PtCuAl2 (P4/mmm)

The starting structure is that of AlCu (Pm-3m), with 1/2 of the Cu replaced by Pt in one ordered arrangement.

The geometry is from PBEsol (VASP, 500 eV cutoff) under symmetry constraints. Values from the machine-learned potential PET-OMat-S follow a separate relaxation.

Computing times, on virtual CPUs of a shared server
Method | k-points | One run
PBEsol (VASP) | 9×9×11 | 60 s on 1 CPU
PET-OMat-S | n/a | under 1 s on 1 CPU
One run is the wall time to compute the 4-atom cell from scratch, at fixed geometry with those k-points, plus any analysis of its bands, orbitals and charges, which differs between methods.

The density of states is a broadened average over interpolated bands, and can be 20% or more from the value at the Fermi level itself.

Formation energy (eV/atom): PBEsol gives −0.617, PET-OMat-S gives −0.603
Bulk modulus (GPa): PBEsol gives 168, PET-OMat-S gives 151
Density of states within 0.4 eV of E_F (states/eV per atom): PBEsol gives 0.25
Shear modulus (GPa): PBEsol gives 50, PET-OMat-S gives 44

At 0 K, PBEsol finds no imaginary vibration at the zone centre, though PET-OMat-S finds it unstable, with imaginary vibration in a supercell of 64 atoms (down to 26i cm⁻¹).

The crystal is tetragonal (P4/mmm). Its primitive cell in extended XYZ format, in Å:
4
Lattice="4.0779 0 0 0 4.0779 0 0 0 3.2878" pbc="T T T"
Al 0 2.039 0
Al 2.039 0 0
Cu 2.039 2.039 1.644
Pt 0 0 1.644